W2Ge3 (I4/mmm)

This crystal was derived from W2Al3 (I4/mmm; itself made from Ru2Al3 by substitution) by replacing Al by Ge.

How was it computed?
Structure relaxed by r2SCAN in our DFT code. Relaxed separately: PBEsol (our DFT code).

Computing times, on virtual CPUs of a shared Intel Xeon (Granite Rapids) server
Method | k-points | One run
r2SCAN (our DFT code) | 12×12×12 | 2.6 min on 1 CPU
r2SCAN (VASP) | 12×12×12 | not given
PBEsol (our DFT code) | 12×12×12 | 1.7 min on 1 CPU
LAK (VASP) | 12×12×12 | not given
One run is the wall time to compute the 5-atom cell from scratch, at fixed geometry with those k-points, plus any analysis of its bands, orbitals and charges, which differs between methods.

The plasma energy is the unscreened one, from the bands' slopes on the Fermi surface, which was sampled on a fine grid of its own, and not on the k-mesh. It is not the plasmon's energy, which is shifted by transitions between bands. Among metals that have been measured, Drude fits to optical data mostly come within 10% of such values for simple and noble metals. They are up to about 40% lower for transition metals and their compounds, and lower still for strongly correlated ones. The mean over directions is a root mean square. Spin-orbit coupling can matter with W: in tests on metals with 5d elements, it lowered the plasma energy by 5% typically and 17% at most. The product ρλ of resistivity and mean free path follows from the Fermi surface alone, which was sampled on a fine grid of its own, and not on the k-mesh. It assumes one mean free path λ for all electrons, and gives neither ρ nor λ by itself. The smaller it is, the less resistivity a thin film's or wire's surfaces add. As a guide to real films it is rough: among metals that have been measured, fits to resistivity against thickness match it for some, and are larger for most, at times tenfold. The mean over directions is a harmonic one. Spin-orbit coupling can matter with W: in tests on W and Pt, it raised ρλ by 10 to 25%.

What does the calculation predict?
Property | r2SCAN | PBEsol
Formation energy (eV/atom) | 0.310 | 0.139
Volume per atom (Å³) | 15.13 | 14.97
Drude plasma energy (mean over directions), in eV | 4.89 | 4.77
Resistivity times mean free path, ρλ (mean over directions), in 10⁻¹⁶ Ω m² | 13.2 | 13.4

It has no band gap in r2SCAN, and the states at the Fermi level are mainly W d.

What is known of its stability?
At 0 K, PBEsol finds an imaginary vibration in a supercell of 135 atoms, which may only come from too few k-points. In r2SCAN it is unstable against its elements.

Where are the atoms?
{"space_group": "I4/mmm (No. 139)", "abc_angstrom": [3.253, 3.253, 14.305], "angles": [90, 90, 90], "sites": [["Ge", "2a", 0, 0, 0], ["Ge", "4e", 0, 0, 0.197], ["W", "4e", 0, 0, 0.3976]]}